Relaxed structures: Pb2CdSTe2

One point defect at a time was put into Pb2CdSTe2: Te-on-Cd antisite; Te vacancy; Pb-on-Te antisite. The perfect cell has 24 atoms. Its lattice was held, and the atoms relaxed.

Pb2CdSTe2 (P-3m1), relaxed in r2SCAN (our DFT code):
{"group": "P-3m1", "cell": {"a": 4.389, "c": 10.674}, "sites": [["Cd", "1a", 0, 0, 0], ["Pb", "2d", "1/3", "2/3", 0.652], ["S", "1b", 0, 0, 0.5], ["Te", "2d", "1/3", "2/3", 0.1579]]}

A neutral Te-on-Cd antisite in Pb2CdSTe2 (P-3m1), 24-atom cell, spin-polarized, relaxed in r2SCAN (our DFT code):
{"group": "P-3m1", "cell": {"a": 8.778, "c": 10.674}, "sites": [["Cd", "3e", 0, 0.5, 0], ["Pb", "2d", "1/3", "2/3", 0.6461], ["Pb", "6i", 0.1676, 0.3352, 0.3498], ["S", "1b", 0, 0, 0.5], ["S", "3f", 0, 0.5, 0.5], ["Te", "1a", 0, 0, 0], ["Te", "2d", "1/3", "2/3", 0.1593], ["Te", "6i", 0.1714, 0.3428, 0.8371]]}

A neutral Te-on-Cd antisite in Pb2CdSTe2 (P-3m1), 24-atom cell, spin-polarized, relaxed in PBEsol (VASP):
{"group": "P-3m1", "cell": {"a": 8.678, "c": 10.5}, "sites": [["Cd", "3e", 0, 0.5, 0], ["Pb", "2d", "1/3", "2/3", 0.6427], ["Pb", "6i", 0.1671, 0.3341, 0.3497], ["S", "1b", 0, 0, 0.5], ["S", "3f", 0, 0.5, 0.5], ["Te", "1a", 0, 0, 0], ["Te", "2d", "1/3", "2/3", 0.1586], ["Te", "6i", 0.171, 0.342, 0.8376]]}

A neutral Te vacancy in Pb2CdSTe2 (P-3m1), 24-atom cell, relaxed in r2SCAN (our DFT code):
{"group": "P3m1", "cell": {"a": 8.778, "c": 10.674}, "sites": [["Cd", "1b", "1/3", "2/3", 0.9798], ["Cd", "3d", 0.3703, 0.1852, 0.0135], ["Pb", "1a", 0, 0, 0.3321], ["Pb", "1c", "2/3", "1/3", 0.6463], ["Pb", "3d", 0.0234, 0.5117, 0.3556], ["Pb", "3d", 0.1373, 0.2746, 0.6599], ["S", "1b", "1/3", "2/3", 0.4975], ["S", "3d", 0.3233, 0.1616, 0.4958], ["Te", "1c", "2/3", "1/3", 0.1812], ["Te", "3d", 0.1663, 0.3327, 0.1441], ["Te", "3d", 0.5039, 0.0078, 0.8379]]}

A neutral Te vacancy in Pb2CdSTe2 (P-3m1), 24-atom cell, relaxed in PBEsol (VASP):
{"group": "P3m1", "cell": {"a": 8.678, "c": 10.5}, "sites": [["Cd", "1b", "1/3", "2/3", 0.995], ["Cd", "3d", 0.359, 0.1795, 0.0085], ["Pb", "1a", 0, 0, 0.3422], ["Pb", "1c", "2/3", "1/3", 0.6471], ["Pb", "3d", 0.0109, 0.5055, 0.3521], ["Pb", "3d", 0.158, 0.316, 0.6503], ["S", "1b", "1/3", "2/3", 0.5222], ["S", "3d", 0.3353, 0.1676, 0.4938], ["Te", "1c", "2/3", "1/3", 0.177], ["Te", "3d", 0.164, 0.328, 0.1475], ["Te", "3d", 0.5009, 0.0017, 0.8389]]}

A neutral Pb-on-Te antisite in Pb2CdSTe2 (P-3m1), 24-atom cell, relaxed in r2SCAN (our DFT code):
{"group": "P3m1", "cell": {"a": 8.778, "c": 10.674}, "sites": [["Cd", "1b", "1/3", "2/3", 0.9862], ["Cd", "3d", 0.3503, 0.1751, 0.0067], ["Pb", "1a", 0, 0, 0.3364], ["Pb", "1a", 0, 0, 0.8651], ["Pb", "1c", "2/3", "1/3", 0.6467], ["Pb", "3d", 0.0128, 0.5064, 0.3505], ["Pb", "3d", 0.1566, 0.3132, 0.6446], ["S", "1b", "1/3", "2/3", 0.5036], ["S", "3d", 0.3308, 0.1654, 0.4972], ["Te", "1c", "2/3", "1/3", 0.1652], ["Te", "3d", 0.17, 0.3401, 0.159], ["Te", "3d", 0.5017, 0.0034, 0.8409]]}

A neutral Pb-on-Te antisite in Pb2CdSTe2 (P-3m1), 24-atom cell, relaxed in PBEsol (VASP):
{"group": "P3m1", "cell": {"a": 8.678, "c": 10.5}, "sites": [["Cd", "1b", "1/3", "2/3", 0.9855], ["Cd", "3d", 0.3505, 0.1753, 0.0081], ["Pb", "1a", 0, 0, 0.3385], ["Pb", "1a", 0, 0, 0.8692], ["Pb", "1c", "2/3", "1/3", 0.6439], ["Pb", "3d", 0.0126, 0.5063, 0.3519], ["Pb", "3d", 0.1582, 0.3163, 0.6462], ["S", "1b", "1/3", "2/3", 0.5108], ["S", "3d", 0.3308, 0.1654, 0.4936], ["Te", "1c", "2/3", "1/3", 0.1677], ["Te", "3d", 0.1706, 0.3412, 0.1556], ["Te", "3d", 0.5024, 0.0049, 0.8393]]}
